Relaxed structures: ZnSnO2

Hydrostatic pressure was applied to ZnSnO2. The atoms and the lattice relaxed at each pressure.

ZnSnO2 (Pmm2), unstable to distortion according to a learned potential, relaxed in PBE+D3(BJ) (VASP):
{"group": "Pmm2", "cell": {"a": 5.519, "b": 5.54, "c": 8.607}, "sites": [["O", "4i", 0.2496, 0.2459, 0.991], ["O", "4i", 0.2517, 0.2529, 0.5249], ["Sn", "1a", 0, 0, 0.3957], ["Sn", "1a", 0, 0, 0.8623], ["Sn", "1c", 0.5, 0, 0.1243], ["Sn", "1d", 0.5, 0.5, 0.3951], ["Zn", "1b", 0, 0.5, 0.0461], ["Zn", "1b", 0, 0.5, 0.5847], ["Zn", "1c", 0.5, 0, 0.5821], ["Zn", "1d", 0.5, 0.5, 0.9458]]}

ZnSnO2 (Pmm2), at 2 GPa, relaxed in PBE+D3(BJ) (VASP):
{"group": "Pmm2", "cell": {"a": 5.49, "b": 5.51, "c": 8.095}, "sites": [["O", "4i", 0.2499, 0.2464, 0.987], ["O", "4i", 0.2524, 0.254, 0.5294], ["Sn", "1a", 0, 0, 0.3923], ["Sn", "1a", 0, 0, 0.8518], ["Sn", "1c", 0.5, 0, 0.1274], ["Sn", "1d", 0.5, 0.5, 0.3906], ["Zn", "1b", 0, 0.5, 0.0506], ["Zn", "1b", 0, 0.5, 0.5955], ["Zn", "1c", 0.5, 0, 0.5919], ["Zn", "1d", 0.5, 0.5, 0.9344]]}

ZnSnO2 (Pmm2), at 4 GPa, relaxed in PBE+D3(BJ) (VASP):
{"group": "Pmm2", "cell": {"a": 5.464, "b": 5.484, "c": 7.79}, "sites": [["O", "4i", 0.2501, 0.2469, 0.9848], ["O", "4i", 0.253, 0.255, 0.5317], ["Sn", "1a", 0, 0, 0.3896], ["Sn", "1a", 0, 0, 0.8461], ["Sn", "1c", 0.5, 0, 0.1297], ["Sn", "1d", 0.5, 0.5, 0.3867], ["Zn", "1b", 0, 0.5, 0.0558], ["Zn", "1b", 0, 0.5, 0.6029], ["Zn", "1c", 0.5, 0, 0.5982], ["Zn", "1d", 0.5, 0.5, 0.9251]]}

ZnSnO2 (Pmm2), at 6 GPa, relaxed in PBE+D3(BJ) (VASP):
{"group": "Pmm2", "cell": {"a": 5.438, "b": 5.46, "c": 7.57}, "sites": [["O", "4i", 0.2503, 0.2475, 0.9831], ["O", "4i", 0.2536, 0.2558, 0.5331], ["Sn", "1a", 0, 0, 0.3876], ["Sn", "1a", 0, 0, 0.8423], ["Sn", "1c", 0.5, 0, 0.1314], ["Sn", "1d", 0.5, 0.5, 0.3832], ["Zn", "1b", 0, 0.5, 0.0613], ["Zn", "1b", 0, 0.5, 0.6091], ["Zn", "1c", 0.5, 0, 0.6034], ["Zn", "1d", 0.5, 0.5, 0.9166]]}
